Tetragonal Sr2HfTiO6 from first principles

The starting structure is that of SrHfO3 (P4/mbm), with 1/2 of the Hf replaced by Ti in one ordered arrangement.

The geometry is from LDA (Quantum ESPRESSO, 45 Ry cutoff) under symmetry constraints. Single-point runs followed with r2SCAN (VASP). Values from the machine-learned potential MACE-MPA-0 follow a separate relaxation.

Computing times, on virtual CPUs of a shared server
Method | k-points | One run
LDA (Quantum ESPRESSO) | 5×5×7 | 86 s on 4 CPUs
r2SCAN (VASP) | 5×5×7 | not given
MACE-MPA-0 | n/a | under 1 s on 1 CPU
One run is the wall time to compute the 10-atom cell from scratch, at fixed geometry with those k-points, plus any analysis of its bands, orbitals and charges, which differs between methods.

A machine-learned potential finds that this structure, once disturbed, distorts and gains at least 12 meV per atom.

Property | Method and value
Band gap (eV) | LDA gives 2.48, r2SCAN gives 2.99
Formation energy (eV/atom) | LDA gives −3.652, MACE-MPA-0 gives −3.404
Volume per atom (Å³) | LDA gives 12.34, MACE-MPA-0 gives 13.10
Bulk modulus (GPa) | MACE-MPA-0 gives 163

In LDA the gap is indirect; the valence edge is mainly O p; the conduction edge is mainly Ti d.

At 0 K, MACE-MPA-0 finds it unstable, with imaginary vibration at the zone centre (down to 249i cm⁻¹).

The crystal is tetragonal (P4/m). Its primitive cell in JSON:
{"lattice_angstrom": [[5.5386, 0.0, 0.0], [0.0, 5.5386, 0.0], [0.0, 0.0, 4.0228]], "species": ["O", "O", "O", "O", "O", "O", "Ti", "Sr", "Sr", "Hf"], "fractional": [[0.6984, 0.2131, 0.5], [0.7869, 0.6984, 0.5], [0.0, 0.0, 0.0], [0.5, 0.5, 0.0], [0.2131, 0.3016, 0.5], [0.3016, 0.7869, 0.5], [0.5, 0.5, 0.5], [0.0, 0.5, 0.0], [0.5, 0.0, 0.0], [0.0, 0.0, 0.5]]}